Relaxed structures: TiN

Hydrostatic pressure was applied to TiN. The atoms and the lattice relaxed at each pressure.

TiN (Fm-3m), relaxed in revPBE (VASP):
{"group": "Fm-3m", "cell": {"a": 4.268}, "sites": [["N", "4b", 0, 0, 0.5], ["Ti", "4a", 0, 0, 0]]}

TiN (Fm-3m), at 3 GPa, relaxed in PBEsol (Quantum ESPRESSO):
{"group": "Fm-3m", "cell": {"a": 4.191}, "sites": [["N", "4b", 0, 0, 0.5], ["Ti", "4a", 0, 0, 0]]}

TiN (Fm-3m), at 3 GPa, relaxed in revPBE (VASP):
{"group": "Fm-3m", "cell": {"a": 4.253}, "sites": [["N", "4b", 0, 0, 0.5], ["Ti", "4a", 0, 0, 0]]}

TiN (Fm-3m), at 3 GPa, relaxed in PBE (CP2K):
{"group": "Fm-3m", "cell": {"a": 4.237}, "sites": [["N", "4b", 0, 0, 0.5], ["Ti", "4a", 0, 0, 0]]}

TiN (Fm-3m), at 6 GPa, relaxed in PBEsol (Quantum ESPRESSO):
{"group": "Fm-3m", "cell": {"a": 4.178}, "sites": [["N", "4b", 0, 0, 0.5], ["Ti", "4a", 0, 0, 0]]}

TiN (Fm-3m), at 6 GPa, relaxed in revPBE (VASP):
{"group": "Fm-3m", "cell": {"a": 4.238}, "sites": [["N", "4b", 0, 0, 0.5], ["Ti", "4a", 0, 0, 0]]}

TiN (Fm-3m), at 6 GPa, relaxed in PBE (CP2K):
{"group": "Fm-3m", "cell": {"a": 4.223}, "sites": [["N", "4b", 0, 0, 0.5], ["Ti", "4a", 0, 0, 0]]}

TiN (Fm-3m), at 12 GPa, relaxed in PBEsol (Quantum ESPRESSO):
{"group": "Fm-3m", "cell": {"a": 4.153}, "sites": [["N", "4b", 0, 0, 0.5], ["Ti", "4a", 0, 0, 0]]}

TiN (Fm-3m), at 12 GPa, relaxed in revPBE (VASP):
{"group": "Fm-3m", "cell": {"a": 4.21}, "sites": [["N", "4b", 0, 0, 0.5], ["Ti", "4a", 0, 0, 0]]}

TiN (Fm-3m), at 12 GPa, relaxed in r2SCAN (VASP):
{"group": "Fm-3m", "cell": {"a": 4.187}, "sites": [["N", "4b", 0, 0, 0.5], ["Ti", "4a", 0, 0, 0]]}

TiN (Fm-3m), at 12 GPa, relaxed in PBE (CP2K):
{"group": "Fm-3m", "cell": {"a": 4.196}, "sites": [["N", "4b", 0, 0, 0.5], ["Ti", "4a", 0, 0, 0]]}
